Relaxed structures: ZnCdSi2O6

Biaxial strain was applied to ZnCdSi2O6 in the (010) plane. Positive strain is tensile. Indices refer to the conventional cell of the ordered crystal (Cm). The atoms and the rest of the lattice relaxed, so that the only stress is the imposed one.

ZnCdSi2O6 (Cm), -1.5% biaxial strain in the (010) plane, relaxed in PBEsol (VASP):
{"group": "Cm", "cell": {"a": 11.358, "b": 2.864, "c": 5.878, "beta": 99.42}, "sites": [["Cd", "2a", 0.1099, 0.5, 0.3788], ["O", "2a", 0.0067, 0.5, 0.7185], ["O", "2a", 0.2018, 0, 0.611], ["O", "2a", 0.232, 0, 0.1267], ["O", "2a", 0.346, 0.5, 0.857], ["O", "2a", 0.3548, 0.5, 0.4576], ["O", "2a", 0.4423, 0, 0.1749], ["Si", "2a", 0.3466, 0.5, 0.1543], ["Si", "2a", 0.3542, 0, 0.6625], ["Zn", "2a", 0.1056, 0, 0.8587]]}

ZnCdSi2O6 (Cm), -0.75% biaxial strain in the (010) plane, relaxed in PBEsol (VASP):
{"group": "Cm", "cell": {"a": 11.445, "b": 2.85, "c": 5.923, "beta": 99.42}, "sites": [["Cd", "2a", 0.1088, 0.5, 0.3804], ["O", "2a", 0.0065, 0.5, 0.7181], ["O", "2a", 0.2021, 0, 0.6111], ["O", "2a", 0.2327, 0, 0.1256], ["O", "2a", 0.3463, 0.5, 0.857], ["O", "2a", 0.3544, 0.5, 0.4578], ["O", "2a", 0.442, 0, 0.176], ["Si", "2a", 0.3463, 0.5, 0.1542], ["Si", "2a", 0.3543, 0, 0.6624], ["Zn", "2a", 0.1066, 0, 0.8574]]}

ZnCdSi2O6 (Cm), +0.75% biaxial strain in the (010) plane, relaxed in PBEsol (VASP):
{"group": "Cm", "cell": {"a": 11.618, "b": 2.822, "c": 6.013, "beta": 99.42}, "sites": [["Cd", "2a", 0.1057, 0.5, 0.3854], ["O", "2a", 0.0063, 0.5, 0.7176], ["O", "2a", 0.2028, 0, 0.6114], ["O", "2a", 0.2343, 0, 0.123], ["O", "2a", 0.347, 0.5, 0.8562], ["O", "2a", 0.3541, 0.5, 0.4584], ["O", "2a", 0.4414, 0, 0.1774], ["Si", "2a", 0.3456, 0.5, 0.1533], ["Si", "2a", 0.3544, 0, 0.6617], ["Zn", "2a", 0.1084, 0, 0.8554]]}

ZnCdSi2O6 (Cm), +1.5% biaxial strain in the (010) plane, relaxed in PBEsol (VASP):
{"group": "Cm", "cell": {"a": 11.704, "b": 2.81, "c": 6.058, "beta": 99.42}, "sites": [["Cd", "2a", 0.1038, 0.5, 0.3887], ["O", "2a", 0.0063, 0.5, 0.7175], ["O", "2a", 0.203, 0, 0.6114], ["O", "2a", 0.2353, 0, 0.1216], ["O", "2a", 0.3474, 0.5, 0.8556], ["O", "2a", 0.354, 0.5, 0.4588], ["O", "2a", 0.4411, 0, 0.1779], ["Si", "2a", 0.3452, 0.5, 0.1527], ["Si", "2a", 0.3545, 0, 0.6613], ["Zn", "2a", 0.1093, 0, 0.8546]]}

ZnCdSi2O6 (Cm), +1.5% biaxial strain in the (010) plane, other dimensions held, relaxed in PBEsol (VASP):
{"group": "Cm", "cell": {"a": 11.704, "b": 2.836, "c": 6.058, "beta": 99.42}, "sites": [["Cd", "2a", 0.1045, 0.5, 0.3883], ["O", "2a", 0.0062, 0.5, 0.7179], ["O", "2a", 0.2031, 0, 0.611], ["O", "2a", 0.2351, 0, 0.1213], ["O", "2a", 0.3475, 0.5, 0.8558], ["O", "2a", 0.354, 0.5, 0.4589], ["O", "2a", 0.4409, 0, 0.1785], ["Si", "2a", 0.3454, 0.5, 0.1529], ["Si", "2a", 0.3545, 0, 0.6615], ["Zn", "2a", 0.1089, 0, 0.8539]]}
